Crystal record: PbWS2Se2 (P2/m)

This crystal was modelled from SnMoS2Se2 (P2/m; itself made from SnS2 by substitution) by replacing Mo by W, then replacing Sn by Pb.

VASP relaxed the cell in rev-vdW-DF2, with PBE PAW potentials (S, Se, W_sv, Pb_d), a 450 eV cutoff, Gaussian smearing of 0.1 eV.

Computing times, on virtual CPUs of a shared server
Method | k-points | One run
rev-vdW-DF2 (VASP) | 6×10×5 | 3.7 min on 1 CPU
r2SCAN+rVV10 (VASP) | 6×10×5 | 5.5 min on 2 CPUs
One run is the wall time to compute the 6-atom cell from scratch, at fixed geometry with those k-points, plus any analysis of its bands, orbitals and charges, which differs between methods.

A machine-learned potential finds that this structure, once disturbed, distorts and gains at least 9 meV per atom. The density of states is a broadened average over interpolated bands, and can be 20% or more from the value at the Fermi level itself. The orbitals' densities at the program's own Fermi level add up to more than the rev-vdW-DF2 density of states. Two such values in three are over 10% too low, and some by half. The formation energy's elemental references include the S8 molecule.

The crystal is monoclinic, P2/m (No. 10), with a = 5.657 Å, b = 3.393 Å, c = 7.259 Å, β = 97.6°. Its sites are S 2m (0.238, 0, 0.372); Se 2n (0.696, 1/2, 0.215); W 1f (0, 1/2, 1/2); Pb 1a (0, 0, 0).

Formation energy (eV/atom): rev-vdW-DF2 gives −0.357
Volume per atom (Å³): rev-vdW-DF2 gives 23.02
Density of states at E_F (states/eV per atom): rev-vdW-DF2 gives 0.32

It has no band gap in rev-vdW-DF2, and the states at the Fermi level are mainly W d and Se p. Local-orbital LDA in the program SIESTA disagrees on the volume per atom, giving 21.30 Å³.